Computed properties of Li4Al2Ga2Te5Se3 (P1)

This crystal was derived from CuGaTe2 (I-42d) by making a 2 + 2 superlattice of Ga and Al (110) planes, then replacing Cu by Li, then replacing 37.5% of the Te by Se in an ordered pattern.

PBEsol: plane-wave DFT (GPAW), gave the structure
HSE06: hybrid DFT (VASP), at the PBEsol geometry
PET-OMat-S: machine-learned potential, relaxed for itself

Computing times, on virtual CPUs of a shared Intel Xeon server
Method | k-points | One run
PBEsol (GPAW) | 4×4×3 | 3.6 min on 2 CPUs
MS1 (VASP) | 4×4×3 | not given
HSE06 (VASP) | 2×2×2 | not given
PBE0 (VASP) | 2×2×2 | not given
PET-OMat-S | n/a | under 1 s on 1 CPU
One run is the wall time to compute the 16-atom cell from scratch, at fixed geometry with those k-points, plus any analysis of its bands, orbitals and charges, which differs between methods.

Spin-orbit coupling is left out of the properties listed below, though the crystal holds Te.

Triclinic, P1 (No. 1), with a = 7.120 Å, b = 7.168 Å, c = 8.729 Å, α = 90.7°, β = 91.4°, γ = 104.7°
Li (0.513, 0.987, 0.732), (0.020, 0.476, 0.250), (0.016, 0.027, 0.999), (0.467, 0.526, 0.503)
Al (0.003, 0.487, 0.750), (0.990, 0.004, 0.502)
Ga (0.503, 0.004, 0.259), (0.493, 0.496, 0.999)
Te (0.624, 0.376, 0.749), (0.127, 0.875, 0.258), (0.622, 0.871, 0.009), (0.122, 0.863, 0.744), (0.619, 0.379, 0.255)
Se (0.101, 0.352, 0.519), (0.643, 0.887, 0.486), (0.137, 0.391, 0.984)

Property | PBEsol | HSE06 | PET-OMat-S
Band gap (eV) | 1.87 | 2.74 | n/a
Formation energy (eV/atom) | −0.746 | n/a | −0.799
Volume per atom (Å³) | 26.92 | n/a | 27.95
Bulk modulus (GPa) | n/a | n/a | 30

In PBEsol the gap is indirect; the valence edge is mainly Te p and Se p; the conduction edge is mainly Ga s and Te p. r2SCAN in the program VASP has no result, as its relaxation didn't settle in 14 steps.

At 0 K, PET-OMat-S finds no imaginary vibration at the zone centre. Its PBEsol energy of mixing from Li2AlGaTe4 and Li2AlGaSe4 in the Pc structure is +4 meV/atom.